Ti3Ni3GeSi2 (P-62m)

Ti3Ni3GeSi2 was built from Ti3Co3GeSi2 (P-62m; itself made from TiCoSi by substitution) by replacing Co by Pt, then replacing Pt by Ni.

PBEsol: plane-wave DFT (VASP), gave the structure
MACE-MPA-0: machine-learned potential, relaxed for itself

Computing times, on virtual CPUs of a shared server
Method | k-points | Work | Runs | Total CPU time
PBEsol (VASP) | 6×6×9 | 5 cells of 9 atoms, relaxed | 39 | 2.7 h
MACE-MPA-0 | n/a | 5 cells of 9 atoms, relaxed, some with phonons and elastic constants | 105 | 1 min
This crystal was computed as one of a series. A total includes any relaxation, mostly from another method's geometry, and further runs for band edges, spin states, other properties or references, whose cells and meshes can differ.

The density of states is a broadened average over interpolated bands, and can be 20% or more from the value at the Fermi level itself. The properties listed below are for a state with no moment on Ni.

Property | PBEsol | MACE-MPA-0
Formation energy (eV/atom) | −0.814 | −0.743
Volume per atom (Å³) | 13.07 | 13.52
Bulk modulus (GPa) | n/a | 149
Density of states at E_F (states/eV per atom) | 0.62 | n/a

It has no band gap in PBEsol, and the states at the Fermi level are mainly Ti d and Ni d.

At 0 K, MACE-MPA-0 finds no imaginary vibration in a supercell of 72 atoms.

The crystal is hexagonal (P-62m). Its primitive cell in POSCAR format:
Ti3Ni3GeSi2
1.0
-6.0717 0 0
3.0358 -5.2582 0
0 0 3.6837
Si Ti Ni Ge
2 3 3 1
Direct
0.6667 0.3333 0
0.3333 0.6667 0
0.5714 0.5714 0.5
0.4286 0 0.5
0 0.4286 0.5
0.7462 0 0
0.2538 0.2538 0
0 0.7462 0
0 0 0.5